Crystal record: La5Ag4Zn (P4/mmm)

La5Ag4Zn was built from La5Ag4Al (P4/mmm) by replacing Al by Zn.

We optimised the atoms and lattice with plane-wave r2SCAN in VASP, keeping the symmetry. We then ran OFR2 (VASP) on the result. For comparison we relaxed it with PBEsol (VASP) and the machine-learned potential PET-OMAD-S.

Computing times, on virtual CPUs of a shared Intel Xeon server
Method | k-points | One run
r2SCAN (VASP) | 8×8×2 | 2.9 min on 12 CPUs
PBEsol (VASP) | 8×8×2 | 4.2 min on 2 CPUs
OFR2 (VASP) | 8×8×2 | 5.8 min on 4 CPUs
PET-OMAD-S | n/a | under 1 s on 1 CPU
One run is the wall time to compute the 10-atom cell from scratch, at fixed geometry with those k-points, plus any analysis of its bands, orbitals and charges, which differs between methods.

OFR2 is an orbital-free form of r2SCAN, made for metals, which takes the density's Laplacian in place of the kinetic energy density. The density of states is a broadened average over interpolated bands, and can be 20% or more from the value at the Fermi level itself.

Property | Method and value
Formation energy (eV/atom) | r2SCAN gives −0.292, PBEsol gives −0.239, PET-OMAD-S gives −0.345
Volume per atom (Å³) | r2SCAN gives 27.47, PBEsol gives 26.13, PET-OMAD-S gives 26.22
Bulk modulus (GPa) | PET-OMAD-S gives 52
Density of states at E_F (states/eV per atom) | r2SCAN gives 0.87, PBEsol gives 1.08, OFR2 gives 0.98

It has no band gap in r2SCAN.

At 0 K, PET-OMAD-S finds it unstable, with imaginary vibration in a supercell of 40 atoms (down to 29i cm⁻¹).

The crystal is tetragonal (P4/mmm). Its primitive cell in extended XYZ format, in Å:
10
Lattice="3.7903 0 0 0 3.7903 0 0 0 19.12" pbc="T T T"
Zn 1.895 1.895 9.56
Ag 1.895 1.895 1.911
Ag 1.895 1.895 17.209
Ag 1.895 1.895 5.781
Ag 1.895 1.895 13.339
La 0 0 0
La 0 0 3.857
La 0 0 15.263
La 0 0 7.736
La 0 0 11.384